Relaxed structures: CuHg2InS4

In CuHg2InS4, one In atom in 4 was replaced by Si or Ge. All runs used one cell of 32 atoms, in which the atoms and the lattice relaxed.

CuHg2InS4 (Pmn21), relaxed in r2SCAN+SOC (our DFT code):
{"group": "Pmn2_1", "cell": {"a": 8.013, "b": 7.036, "c": 6.637}, "sites": [["Cu", "2a", 0, 0.1623, 0.001], ["Hg", "4b", 0.2491, 0.332, 0.5064], ["In", "2a", 0, 0.8374, 0.5026], ["S", "2a", 0, 0.159, 0.3476], ["S", "2a", 0, 0.8591, 0.8772], ["S", "4b", 0.2358, 0.3206, 0.8926]]}

CuHg2InS4 (Pmn21), relaxed in LDA (CP2K):
{"group": "Pmn2_1", "cell": {"a": 7.902, "b": 6.931, "c": 6.552}, "sites": [["Cu", "2a", 0, 0.1635, 0.0014], ["Hg", "4b", 0.2492, 0.3304, 0.5068], ["In", "2a", 0, 0.836, 0.5025], ["S", "2a", 0, 0.1597, 0.3449], ["S", "2a", 0, 0.8618, 0.8789], ["S", "4b", 0.233, 0.3212, 0.8927]]}

Si substituting for In in CuHg2InS4 (Pmn21), 1 in 4, relaxed in r2SCAN (our DFT code):
32
Lattice="0 -7.0677 -6.6609 0 7.0493 -6.6412 7.9234 0.0092 6.651" pbc="T T T"
S 0 -0.857 -10.867
Si 0 1.105 -9.971
S 0 0.961 -7.809
S 3.99 1.087 -7.675
S 0 -6.099 -7.528
S 1.874 -2.309 -7.354
Cu 0 -1.116 -6.776
Hg 1.95 -4.746 -6.571
In 3.97 -1.17 -6.628
Hg 2.015 2.305 -6.641
Cu 0 5.976 -6.521
S 0 -1.061 -4.477
S 3.937 -1.002 -4.146
S 2.135 2.264 -4.071
S 3.987 6.057 -4.136
S 1.818 -4.91 -3.939
S 6.106 2.149 -3.929
Cu 3.889 -5.934 -3.332
Hg 5.908 -2.366 -3.266
Cu 4.034 1.125 -3.323
In 0 1.156 -3.346
Hg 2.015 4.692 -3.256
Hg 1.881 -2.276 -3.213
Hg 6.042 4.782 -3.203
S 3.934 1.096 -1.024
S 1.817 -2.27 -0.656
S 6.049 -2.299 -0.703
S 6.107 4.788 -0.646
In 3.954 -1.161 0.023
Hg 5.908 2.314 0.01
Hg 5.973 -4.737 0.08
S 5.788 2.273 2.58

Si substituting for In in CuHg2InS4 (Pmn21), 1 in 4, relaxed in PBEsol (our DFT code):
32
Lattice="0 -7.0048 -6.5914 0 6.9868 -6.5723 7.8681 0.009 6.5819" pbc="T T T"
S 0 -0.876 -10.752
Si 0 1.097 -9.864
S 0 0.955 -7.692
S 3.96 1.095 -7.598
S 0 -6.052 -7.426
S 1.844 -2.287 -7.282
Cu 0 -1.103 -6.701
In 3.942 -1.162 -6.559
Hg 1.995 2.293 -6.573
Hg 1.935 -4.7 -6.513
Cu 0 5.913 -6.444
S 0 -1.072 -4.428
S 3.906 -0.986 -4.08
S 3.962 6.01 -4.071
S 2.139 2.242 -4.029
S 1.832 -4.861 -3.904
S 6.036 2.135 -3.894
Cu 3.851 -5.869 -3.301
In 0 1.145 -3.311
Cu 4.017 1.126 -3.291
Hg 1.875 -2.28 -3.197
Hg 5.868 -2.345 -3.241
Hg 2 4.651 -3.232
Hg 5.993 4.716 -3.188
S 3.908 1.104 -1.016
S 6.024 -2.278 -0.701
S 1.789 -2.249 -0.657
S 6.079 4.747 -0.647
In 3.926 -1.153 0.023
Hg 5.873 2.302 0.009
Hg 5.933 -4.691 0.068
S 5.729 2.251 2.553

Si substituting for In in CuHg2InS4 (Pmn21), 1 in 4, relaxed in r2SCAN+SOC (our DFT code):
32
Lattice="0 -7.0424 -6.6486 0 7.024 -6.629 7.9179 0.0092 6.6388" pbc="T T T"
S 0 -0.863 -10.841
Si 0 1.104 -9.952
S 0 0.967 -7.788
S 3.988 1.092 -7.656
S 0 -6.071 -7.509
S 1.872 -2.304 -7.345
Cu 0 -1.113 -6.759
Hg 1.947 -4.729 -6.559
In 3.967 -1.169 -6.616
Hg 2.014 2.298 -6.63
Cu 0 5.95 -6.506
S 0 -1.069 -4.461
S 3.934 -1.006 -4.133
S 2.132 2.261 -4.071
S 3.984 6.027 -4.123
S 1.819 -4.889 -3.937
S 6.098 2.144 -3.928
Cu 3.891 -5.909 -3.325
Hg 5.904 -2.357 -3.257
Cu 4.027 1.124 -3.315
In 0 1.153 -3.34
Hg 1.884 -2.272 -3.211
Hg 2.014 4.676 -3.247
Hg 6.034 4.762 -3.201
S 3.93 1.101 -1.017
S 1.815 -2.265 -0.664
S 6.046 -2.294 -0.707
S 6.103 4.768 -0.654
In 3.951 -1.16 0.023
Hg 5.904 2.308 0.009
Hg 5.971 -4.72 0.08
S 5.786 2.27 2.568

Si substituting for In in CuHg2InS4 (Pmn21), 1 in 4, relaxed in LDA (CP2K):
32
Lattice="0 -6.9371 -6.5527 0 6.9166 -6.5308 7.8045 0.0103 6.5417" pbc="T T T"
S 0 -0.868 -10.688
Si 0 1.09 -9.804
S 0 0.944 -7.648
S 3.929 1.082 -7.557
S 0 -6 -7.383
S 1.821 -2.271 -7.242
Cu 0 -1.091 -6.661
Hg 1.921 -4.665 -6.466
In 3.908 -1.162 -6.52
Hg 1.974 2.26 -6.532
Cu 0 5.851 -6.39
S 0 -1.055 -4.411
S 3.866 -0.974 -4.057
S 2.131 2.225 -4.008
S 3.939 5.953 -4.046
S 1.822 -4.81 -3.882
S 5.982 2.117 -3.871
Cu 3.818 -5.807 -3.279
In 0 1.147 -3.29
Cu 3.987 1.12 -3.268
Hg 1.849 -2.259 -3.176
Hg 5.817 -2.312 -3.219
Hg 1.987 4.615 -3.208
Hg 5.956 4.668 -3.165
S 3.875 1.092 -1.016
S 5.983 -2.261 -0.701
S 1.767 -2.229 -0.654
S 6.038 4.698 -0.643
In 3.896 -1.152 0.022
Hg 5.83 2.27 0.01
Hg 5.884 -4.655 0.075
S 5.674 2.235 2.534

Ge substituting for In in CuHg2InS4 (Pmn21), 1 in 4, relaxed in r2SCAN (our DFT code):
32
Lattice="0 -7.0365 -6.6182 0 7.0526 -6.6352 8.0171 -0.008 6.6267" pbc="T T T"
S 0 -0.982 -10.875
Ge 0 1.178 -9.938
S 0 0.979 -7.565
S 4.013 1.114 -7.637
S 0 -6.035 -7.443
S 1.897 -2.261 -7.331
Cu 0 -1.112 -6.668
In 4.012 -1.147 -6.609
Hg 2.001 2.339 -6.617
Hg 2.013 -4.706 -6.549
Cu 0 5.957 -6.547
S 0 -1.104 -4.359
S 3.999 -0.994 -4.127
S 4.018 6.05 -4.135
S 2.079 -4.824 -3.974
S 5.938 2.221 -3.983
S 2.124 2.257 -4.042
Cu 3.99 -5.896 -3.313
Hg 1.971 -2.343 -3.261
Hg 6.015 -2.338 -3.279
Cu 4.027 1.148 -3.322
In 0 1.15 -3.31
Hg 2.002 4.706 -3.287
Hg 6.046 4.702 -3.27
S 4.004 1.106 -1.01
S 6.12 -2.269 -0.704
S 1.866 -2.247 -0.68
S 6.151 4.798 -0.688
In 4.005 -1.155 0.018
Hg 6.016 2.331 0.01
Hg 6.005 -4.714 0.078
S 5.893 2.249 2.585

Ge substituting for In in CuHg2InS4 (Pmn21), 1 in 4, relaxed in PBEsol (our DFT code):
32
Lattice="0 -6.9709 -6.5606 0 6.9865 -6.5771 7.9628 -0.0078 6.5689" pbc="T T T"
S 0 -1.014 -10.806
Ge 0 1.165 -9.857
S 3.987 1.121 -7.575
S 0 0.969 -7.466
S 0 -5.988 -7.362
S 1.866 -2.242 -7.268
Cu 0 -1.109 -6.605
In 3.984 -1.139 -6.553
Hg 1.982 2.313 -6.556
Hg 1.995 -4.666 -6.491
Cu 0 5.882 -6.511
S 0 -1.105 -4.324
S 3.969 -0.977 -4.073
S 3.994 6.002 -4.081
S 2.126 2.246 -4.007
S 5.867 2.207 -3.953
S 2.096 -4.772 -3.945
Cu 3.974 -5.837 -3.277
In 0 1.15 -3.283
Cu 3.988 1.142 -3.286
Hg 1.99 4.675 -3.255
Hg 1.958 -2.323 -3.239
Hg 5.973 -2.304 -3.246
Hg 6.004 4.656 -3.247
S 3.976 1.113 -1.006
S 1.843 -2.231 -0.684
S 6.097 -2.25 -0.699
S 6.12 4.748 -0.692
In 3.979 -1.147 0.016
Hg 5.981 2.305 0.013
Hg 5.968 -4.674 0.077
S 5.836 2.238 2.561

Ge substituting for In in CuHg2InS4 (Pmn21), 1 in 4, relaxed in r2SCAN+SOC (our DFT code):
32
Lattice="0 -7.0086 -6.6069 0 7.0263 -6.6258 8.0128 -0.0089 6.6163" pbc="T T T"
S 0 -1.002 -10.868
Ge 0 1.177 -9.926
S 4.011 1.12 -7.619
S 0 0.982 -7.535
S 0 -6.005 -7.425
S 1.894 -2.253 -7.324
Cu 0 -1.112 -6.644
In 4.009 -1.145 -6.599
Hg 1.998 2.327 -6.603
Hg 2.011 -4.687 -6.539
Cu 0 5.923 -6.55
S 0 -1.108 -4.338
S 3.993 -0.995 -4.116
S 4.02 6.022 -4.126
S 2.098 -4.798 -3.98
S 5.914 2.219 -3.989
S 2.118 2.258 -4.04
Cu 4 -5.868 -3.303
Hg 1.973 -2.34 -3.257
Hg 6.01 -2.318 -3.269
Cu 4.013 1.15 -3.312
In 0 1.152 -3.302
Hg 2.003 4.7 -3.278
Hg 6.04 4.678 -3.267
S 4.002 1.111 -1.003
S 6.119 -2.262 -0.708
S 1.87 -2.244 -0.689
S 6.143 4.773 -0.698
In 4.004 -1.154 0.017
Hg 6.015 2.318 0.013
Hg 6.002 -4.696 0.077
S 5.894 2.25 2.577

Ge substituting for In in CuHg2InS4 (Pmn21), 1 in 4, relaxed in LDA (CP2K):
32
Lattice="0 -6.8904 -6.5079 0 6.9162 -6.5355 7.9153 -0.0129 6.5217" pbc="T T T"
S 0 -0.959 -10.714
Ge 0 1.196 -9.789
S 3.966 1.113 -7.524
S 0 0.95 -7.43
S 0 -5.915 -7.305
S 1.849 -2.217 -7.218
Cu 0 -1.106 -6.55
In 3.959 -1.135 -6.507
Hg 1.964 2.284 -6.523
Cu 0 5.83 -6.454
Hg 1.984 -4.619 -6.431
S 0 -1.091 -4.295
S 3.982 5.935 -4.057
S 3.934 -0.968 -4.044
S 2.113 2.233 -3.991
S 2.107 -4.729 -3.911
S 5.809 2.174 -3.924
Cu 3.941 1.129 -3.256
In 0 1.155 -3.262
Cu 3.975 -5.774 -3.242
Hg 1.937 -2.3 -3.209
Hg 5.938 -2.257 -3.223
Hg 1.977 4.646 -3.237
Hg 5.978 4.603 -3.223
S 3.949 1.1 -1.002
S 1.82 -2.203 -0.673
S 6.067 -2.23 -0.697
S 6.095 4.7 -0.687
In 3.956 -1.148 0.015
Hg 5.951 2.271 -0.001
Hg 5.931 -4.632 0.091
S 5.802 2.22 2.531
